Relaxed structures: Co2ZrSi2

The amount of Fe in Co2ZrSi2 was varied, by putting it in place of one Co atom in cells of 25 and 10 atoms. In each cell the atoms and the lattice relaxed.

Fe substituting for Co in Co2ZrSi2 (I4/mmm), 10% Fe, relaxed in PBEsol (VASP):
{"group": "I-4", "cell": {"a": 8.309, "c": 9.545}, "sites": [["Co", "2c", 0, 0.5, 0.25], ["Co", "8g", 0.1004, 0.2005, 0.2504], ["Co", "8g", 0.1005, 0.1985, 0.75], ["Fe", "2d", 0, 0.5, 0.75], ["Si", "4e", 0, 0, 0.3775], ["Si", "8g", 0.0994, 0.7002, 0.1225], ["Si", "8g", 0.0999, 0.6999, 0.8764], ["Zr", "2a", 0, 0, 0], ["Zr", "8g", 0.0997, 0.6992, 0.5008]]}

Fe substituting for Co in Co2ZrSi2 (I4/mmm), 25% Fe, relaxed in PBEsol (VASP):
10
Lattice="3.7363 3.7363 0 3.7338 -3.7338 0 1.8681 1.8681 -4.7395" pbc="T T T"
Si 3.73 0 -3.564
Si 3.742 3.738 -3.564
Co 3.734 -1.866 -2.37
Fe 1.868 0.001 -2.37
Co 5.603 0.002 -2.37
Co 3.736 1.869 -2.37
Si 1.866 1.863 -1.176
Si 5.605 1.875 -1.176
Zr 0.011 -0.011 0
Zr 3.724 0.013 0
